Relaxed structures: CoNiSi2

In CoNiSi2, one Si atom in 16 (next to 4 Co, 2 Ni and 2 Si) was replaced by Ga, As or Sn. All runs used one cell of 32 atoms, in which the atoms and the lattice relaxed.

CoNiSi2 (Pmc21), relaxed in r2SCAN:
{"group": "Pmc2_1", "cell": {"a": 3.158, "b": 5.749, "c": 5.149}, "sites": [["Co", "2a", 0, 0.0551, 0.4938], ["Ni", "2b", 0.5, 0.4432, 0.5037], ["Si", "2a", 0, 0.3156, 0.8185], ["Si", "2b", 0.5, 0.1696, 0.1839]]}

Ga substituting for Si (next to 4 Co, 2 Ni and 2 Si) in CoNiSi2 (Pmc21), 1 in 16, relaxed in r2SCAN:
32
Lattice="0 5.794 5.1916 0 -5.7932 5.1906 6.2504 0.0004 5.1911" pbc="T T T"
Si 0.004 -1.817 3.533
Si 1.563 0.903 4.246
Ni 1.563 -2.622 5.122
Co 3.25 -0.302 5.194
Ni 1.563 3.215 5.197
Si 0.029 -3.975 6.146
Si 3.096 -3.975 6.146
Si 3.131 1.813 6.14
Si 4.678 -1.042 6.845
Ga 1.563 -0.945 6.783
Si 1.563 4.848 6.811
Co 3.184 -5.482 7.815
Ni 1.563 -3.277 7.824
Ni 4.672 -3.212 7.758
Co 6.191 0.312 7.815
Co 3.24 0.357 7.848
Ni 1.563 2.568 7.765
Ni 4.703 2.582 7.758
Si 0.012 -1.812 8.742
Si 3.113 -1.812 8.742
Si 3.121 3.977 8.724
Si 4.697 -4.724 9.435
Si 1.563 0.929 9.383
Si 4.679 1.07 9.436
Ni 4.702 -2.565 10.358
Co 3.188 -0.316 10.42
Co 6.125 -0.302 10.385
Ni 4.674 3.229 10.359
Co 6.188 5.478 10.42
Si 6.244 1.814 11.331
Si 4.697 -1.042 12.036
Co 6.135 0.357 13.039

Ga substituting for Si (next to 4 Co, 2 Ni and 2 Si) in CoNiSi2 (Pmc21), 1 in 16, relaxed in PBEsol:
32
Lattice="0 5.7759 5.223 0 -5.7756 5.2227 6.1812 0.0001 5.2229" pbc="T T T"
Si 0.002 -1.813 3.558
Si 1.545 0.897 4.265
Ni 1.545 -2.601 5.146
Co 3.218 -0.316 5.227
Ni 1.545 3.212 5.227
Si 0.031 -3.96 6.189
Si 3.06 -3.96 6.189
Si 3.096 1.806 6.184
Ga 1.545 -0.947 6.821
Si 1.545 4.832 6.847
Si 4.626 -1.044 6.879
Ni 4.617 -3.207 7.802
Ni 1.545 2.552 7.808
Ni 4.654 2.568 7.802
Co 3.151 -5.454 7.867
Ni 1.545 -3.274 7.873
Co 6.12 0.322 7.867
Co 3.205 0.365 7.899
Si 0.015 -1.806 8.802
Si 3.076 -1.806 8.802
Si 3.089 3.963 8.781
Si 1.545 0.93 9.435
Si 4.644 -4.704 9.488
Si 4.628 1.072 9.489
Ni 4.648 -2.554 10.419
Co 6.054 -0.316 10.45
Ni 4.624 3.222 10.42
Co 3.152 -0.326 10.488
Co 6.12 5.45 10.488
Si 6.176 1.806 11.407
Si 4.646 -1.043 12.102
Co 6.067 0.365 13.122

As substituting for Si (next to 4 Co, 2 Ni and 2 Si) in CoNiSi2 (Pmc21), 1 in 16, relaxed in r2SCAN:
32
Lattice="0 5.7361 5.1558 0 -5.7382 5.1582 6.3704 -0.0011 5.157" pbc="T T T"
Co 0.044 0.319 2.615
Si 0.003 -1.816 3.508
Si 1.593 0.953 4.239
Ni 1.593 -2.577 5.117
Ni 1.593 3.195 5.127
Co 3.267 -0.309 5.183
Si 0.001 -3.94 6.093
Si 3.193 1.834 6.086
As 1.593 -0.967 6.74
Si 4.8 -0.964 6.823
Si 1.593 4.764 6.754
Ni 1.593 -3.2 7.736
Ni 4.776 -3.194 7.705
Ni 1.593 2.535 7.719
Ni 4.779 2.543 7.704
Co 3.141 -5.419 7.773
Co 0.008 0.328 7.764
Co 3.177 0.328 7.764
Si 3.218 -1.837 8.702
Si 3.182 3.92 8.663
Si 6.337 3.9 8.701
Si 4.785 -4.745 9.34
Si 4.77 0.993 9.338
Si 1.593 0.941 9.39
Ni 4.8 -2.538 10.305
Co 3.24 -0.325 10.345
Co 6.288 -0.31 10.34
Ni 4.755 3.199 10.303
Co 6.316 5.412 10.344
Si 3.184 1.796 11.249
Si 6.363 1.833 11.243
Si 4.755 -0.966 11.98

As substituting for Si (next to 4 Co, 2 Ni and 2 Si) in CoNiSi2 (Pmc21), 1 in 16, relaxed in PBEsol:
32
Lattice="0 5.7214 5.1786 0 -5.7224 5.1797 6.3085 -0.0005 5.1791" pbc="T T T"
Si 0.002 -1.815 3.526
Si 1.577 0.957 4.229
Ni 1.577 -2.552 5.138
Co 3.199 -0.32 5.208
Ni 1.577 3.195 5.151
Si 0.009 -3.927 6.126
Si 3.163 1.831 6.117
Si 4.755 -0.978 6.818
As 1.577 -0.948 6.793
Si 1.577 4.764 6.807
Ni 4.726 -3.193 7.738
Ni 1.577 2.527 7.739
Ni 4.737 2.529 7.738
Co 3.159 -5.395 7.812
Ni 1.577 -3.193 7.764
Co 3.193 0.338 7.8
Co 6.304 0.327 7.812
Si 3.187 -1.831 8.744
Si 3.153 3.907 8.705
Si 6.276 3.891 8.743
Si 4.741 -4.738 9.403
Si 1.577 0.954 9.391
Si 4.722 0.984 9.403
Ni 4.759 -2.531 10.34
Ni 4.704 3.191 10.34
Co 3.164 -0.332 10.393
Co 6.264 -0.321 10.387
Co 6.299 5.39 10.393
Si 3.145 1.795 11.304
Si 6.3 1.831 11.296
Si 4.708 -0.978 11.998
Co 6.269 0.337 12.979

Sn substituting for Si (next to 4 Co, 2 Ni and 2 Si) in CoNiSi2 (Pmc21), 1 in 16, relaxed in r2SCAN:
32
Lattice="0 5.8023 5.2124 0 -5.802 5.212 6.3297 0.0002 5.2122" pbc="T T T"
Si 0.007 -1.821 3.531
Si 1.582 0.881 4.265
Ni 1.582 -2.701 5.083
Co 3.354 -0.288 5.188
Ni 1.582 3.213 5.234
Si 0.037 -3.995 6.174
Si 3.128 -3.995 6.174
Si 3.188 1.839 6.166
Sn 1.582 -0.937 6.794
Si 1.582 4.881 6.828
Si 4.759 -1.047 6.877
Co 3.24 -5.486 7.85
Ni 4.727 -3.211 7.783
Ni 1.582 2.573 7.79
Ni 4.767 2.591 7.783
Ni 1.582 -3.298 7.886
Co 6.255 0.316 7.85
Co 3.355 0.382 7.885
Si 3.158 3.981 8.743
Si 3.197 -1.85 8.829
Si 6.298 3.953 8.829
Si 1.582 0.893 9.397
Si 4.767 -4.697 9.484
Si 4.728 1.106 9.484
Ni 4.793 -2.563 10.407
Co 6.141 -0.288 10.4
Ni 4.701 3.239 10.407
Co 3.247 -0.321 10.462
Co 6.248 5.481 10.462
Si 6.307 1.84 11.378
Si 4.736 -1.047 12.089
Co 6.14 0.382 13.098

Sn substituting for Si (next to 4 Co, 2 Ni and 2 Si) in CoNiSi2 (Pmc21), 1 in 16, relaxed in PBEsol:
32
Lattice="0 5.7794 5.241 0 -5.7789 5.2405 6.2673 0.0002 5.2407" pbc="T T T"
Si 0.004 -1.817 3.551
Si 1.567 0.867 4.285
Ni 1.567 -2.673 5.095
Co 3.327 -0.302 5.216
Ni 1.567 3.209 5.264
Si 0.044 -3.974 6.214
Si 3.09 -3.974 6.214
Si 3.158 1.831 6.205
Sn 1.567 -0.937 6.829
Si 4.712 -1.044 6.907
Si 1.567 4.866 6.862
Ni 4.674 -3.202 7.82
Ni 1.567 2.553 7.824
Ni 4.727 2.577 7.821
Co 3.211 -5.452 7.899
Ni 1.567 -3.293 7.935
Co 6.19 0.327 7.899
Co 3.324 0.39 7.933
Si 3.129 3.962 8.792
Si 3.16 -1.843 8.884
Si 6.241 3.937 8.884
Si 1.567 0.889 9.438
Si 4.72 -4.671 9.532
Si 4.681 1.108 9.532
Ni 4.748 -2.549 10.463
Co 3.212 -0.328 10.525
Co 6.074 -0.302 10.457
Ni 4.653 3.23 10.463
Co 6.189 5.451 10.525
Si 6.243 1.831 11.446
Si 4.688 -1.044 12.148
Co 6.077 0.391 13.173
